Relaxed structures: KLiZnO2

Films of KLiZnO2 were cut with (100) or (110) faces. Each has the bulk's composition, and bare surfaces. The in-plane lattice was held at the bulk's, and all atoms relaxed.

KLiZnO2 (C2/m), relaxed in HSE06:
{"group": "C2/m", "cell": {"a": 10.798, "b": 3.342, "c": 8.237, "beta": 119.96}, "sites": [["K", "4i", 0.1635, 0, 0.1314], ["Li", "4i", 0.1597, 0.5, 0.4464], ["O", "4i", 0.0375, 0.5, 0.8041], ["O", "4i", 0.1611, 0, 0.5609], ["Zn", "4i", 0.043, 0, 0.6816]]}

The (100) surface of KLiZnO2 (C2/m), 9.3 Å film, relaxed in HSE06:
20
Lattice="8.237 0 0 0 3.3422 0 0 0 20.6942" pbc="T T F"
Li 6.564 0 6.036
O 6.636 1.671 6.462
K 3.034 1.671 6.795
Zn 0.032 1.671 7.573
O 1.075 0 7.693
Zn 5.648 1.671 8.246
O 4.553 0 8.373
O 7.272 1.671 9.434
Li 8.201 0 9.493
K 2.568 1.671 9.764
K 5.603 0 10.93
Li 8.207 1.671 11.201
O 0.9 0 11.261
O 3.618 1.671 12.321
Zn 2.523 0 12.449
O 7.097 1.671 13.001
Zn 8.139 0 13.121
K 5.138 0 13.9
O 1.536 0 14.232
Li 1.607 1.671 14.658

The (100) surface of KLiZnO2 (C2/m), 9.3 Å film, relaxed in PBEsol:
20
Lattice="8.1663 0 0 0 3.3262 0 0 0 20.6942" pbc="T T F"
Li 6.503 0 6.037
O 6.547 1.663 6.488
K 2.995 1.663 6.817
Zn 0.016 1.663 7.581
O 1.065 0 7.699
Zn 5.577 1.663 8.271
O 4.476 0 8.396
Li 8.134 0 9.485
O 7.192 1.663 9.453
K 2.554 1.663 9.769
K 5.547 0 10.926
O 0.909 0 11.242
Li 8.134 1.663 11.209
O 3.625 1.663 12.298
Zn 2.524 0 12.423
O 7.037 1.663 12.996
Zn 8.086 0 13.114
K 5.106 0 13.877
O 1.554 0 14.207
Li 1.599 1.663 14.658

The (100) surface of KLiZnO2 (C2/m), 9.3 Å film, relaxed in r2SCAN:
20
Lattice="8.1957 0 0 0 3.3308 0 0 0 20.6942" pbc="T T F"
Li 6.532 0 6.026
O 6.582 1.665 6.484
K 3.023 1.665 6.797
Zn 0.024 1.665 7.582
O 1.069 0 7.704
Zn 5.608 1.665 8.271
O 4.512 0 8.391
O 7.229 1.665 9.444
Li 8.165 0 9.493
K 2.562 1.665 9.748
K 5.568 0 10.946
Li 8.161 1.665 11.202
O 0.901 0 11.25
O 3.619 1.665 12.303
Zn 2.523 0 12.423
O 7.062 1.665 12.99
Zn 8.107 0 13.113
K 5.107 0 13.898
O 1.549 0 14.21
Li 1.599 1.665 14.668

The (110) surface of KLiZnO2 (C2/m), 9.4 Å film, relaxed in HSE06:
30
Lattice="5.6519 -0.0015 0 -1.7204 7.2397 0 0 0 22.1165" pbc="T T F"
O 3.601 4.45 6.503
K -1.475 7.121 6.616
Zn 2.101 3.606 6.722
Li -0.464 4.138 7.262
O 0.737 2.664 7.368
Li 3.388 5.139 8.437
O 2.458 6.777 8.398
K 3.851 1.952 8.501
O -0.382 4.971 8.966
Zn 0.805 3.315 9.376
Zn 1.217 5.944 9.519
O 2.522 4.029 9.806
Li 4.328 4.121 10.494
K -1.67 7.048 10.515
O -0.257 2.404 10.687
O 1.229 6.463 11.43
K 2.642 1.819 11.601
Li 2.296 4.745 11.623
O 4.102 4.837 12.31
Zn -0.245 2.923 12.597
Zn 0.167 5.552 12.741
O 1.354 3.896 13.15
K 2.773 6.914 13.616
O 4.166 2.089 13.718
Li 3.236 3.727 13.679
O 0.235 6.203 14.748
Li 1.436 4.729 14.854
Zn -1.129 5.261 15.395
K 2.447 1.746 15.5
O 3.022 4.415 15.614

The (110) surface of KLiZnO2 (C2/m), 9.4 Å film, relaxed in PBEsol:
30
Lattice="5.6296 -0.0003 0 -1.712 7.1656 0 0 0 22.1165" pbc="T T F"
O 3.573 4.402 6.524
K -1.441 7.059 6.668
Zn 2.091 3.544 6.768
Li -0.446 4.097 7.251
O 0.724 2.596 7.389
Li 3.362 5.071 8.447
O 2.456 6.716 8.414
K 3.854 1.948 8.52
O -0.387 4.932 8.962
Zn 0.818 3.278 9.387
Zn 1.197 5.906 9.511
O 2.538 3.955 9.814
Li 4.333 4.081 10.512
K -1.662 6.976 10.523
O -0.255 2.377 10.693
O 1.225 6.4 11.423
K 2.632 1.801 11.594
Li 2.267 4.695 11.605
O 4.061 4.821 12.302
Zn -0.227 2.871 12.606
Zn 0.152 5.499 12.73
O 1.357 3.845 13.155
K 2.746 6.829 13.596
O 4.143 2.06 13.702
Li 3.237 3.706 13.67
O 0.246 6.181 14.727
Li 1.416 4.679 14.866
Zn -1.121 5.233 15.349
K 2.411 1.718 15.449
O 3.026 4.375 15.592

The (110) surface of KLiZnO2 (C2/m), 9.4 Å film, relaxed in r2SCAN:
30
Lattice="5.6308 0.0012 0 -1.7105 7.1961 0 0 0 22.1165" pbc="T T F"
O 3.586 4.412 6.523
Zn 2.094 3.566 6.749
K -1.372 7.088 6.682
Li -0.442 4.113 7.255
O 0.736 2.62 7.393
Li 3.371 5.1 8.436
O 2.452 6.739 8.399
K 3.847 1.956 8.499
O -0.383 4.949 8.962
Zn 0.813 3.293 9.386
Zn 1.206 5.924 9.513
O 2.526 3.998 9.811
Li 4.322 4.101 10.501
K -1.662 7.005 10.531
O -0.259 2.395 10.692
O 1.232 6.42 11.425
K 2.635 1.81 11.585
Li 2.281 4.715 11.616
O 4.078 4.818 12.305
Zn -0.234 2.891 12.603
Zn 0.16 5.522 12.73
O 1.356 3.867 13.154
K 2.756 6.86 13.618
O 4.151 2.077 13.718
Li 3.233 3.716 13.681
O 0.237 6.195 14.724
Li 1.415 4.702 14.862
K 2.345 1.728 15.435
Zn -1.121 5.249 15.367
O 3.018 4.404 15.593
